BaAg2P2 (I4/mmm)

BaAg2P2 was derived from BaCu2P2 (I4/mmm) by replacing Cu by Ag.

Method
r2SCAN: meta-GGA DFT (our DFT code), gave the structure
PBEsol: plane-wave DFT (our DFT code), relaxed for itself

Computing times, on virtual CPUs of a shared AMD EPYC server
Method | k-points | One run
r2SCAN (our DFT code) | 9×9×9 | 45 s on 1 CPU
PBEsol (our DFT code) | 9×9×9 | 27 s on 1 CPU
MS1 (VASP) | 9×9×9 | not given
rSCAN (GPAW) | 9×9×9 | not given
HSE06 (VASP) | 8×8×8 | not given
One run is the wall time to compute the 5-atom cell from scratch, at fixed geometry with those k-points, plus any analysis of its bands, orbitals and charges, which differs between methods. HSE06 (VASP) takes its exact exchange from every second k-point along each axis.

The cell's proportions changed by 27% as it relaxed. The formation energy's elemental references include orthorhombic P. The plasma energy is the unscreened one, from the bands' slopes on the Fermi surface, which was sampled on a fine grid of its own, and not on the k-mesh. It is not the plasmon's energy, which is shifted by transitions between bands. Among metals that have been measured, Drude fits to optical data mostly come within 10% of such values for simple and noble metals. They are up to about 40% lower for transition metals and their compounds, and lower still for strongly correlated ones. The mean over directions is a root mean square. The product ρλ of resistivity and mean free path follows from the Fermi surface alone, which was sampled on a fine grid of its own, and not on the k-mesh. It assumes one mean free path λ for all electrons, and gives neither ρ nor λ by itself. The smaller it is, the less resistivity a thin film's or wire's surfaces add. As a guide to real films it is rough: among metals that have been measured, fits to resistivity against thickness match it for some, and are larger for most, at times tenfold. The mean over directions is a harmonic one.

Structure
The crystal is tetragonal (I4/mmm). Its primitive cell in extended XYZ format, in Å:
5
Lattice="0 -4.5265 0 -4.5265 0 0 2.2632 -2.2632 -5.2184" pbc="T T T"
P -2.263 -2.263 -1.147
P 0 -4.526 -4.071
Ag -2.263 -4.526 -2.609
Ag 0 -2.263 -2.609
Ba 0 0 0

Stability
At 0 K, PBEsol finds an imaginary vibration in a supercell of 135 atoms, which may only come from too few k-points.

Properties
Formation energy (eV/atom): r2SCAN gives −0.536, PBEsol gives −0.499
Volume per atom (Å³): r2SCAN gives 21.38, PBEsol gives 20.35
Drude plasma energy (mean over directions), in eV: r2SCAN gives 2.04, PBEsol gives 2.78
Resistivity times mean free path, ρλ (mean over directions), in 10⁻¹⁶ Ω m²: r2SCAN gives 62.3, PBEsol gives 35.8

It has no band gap in r2SCAN. It has none in HSE06 either.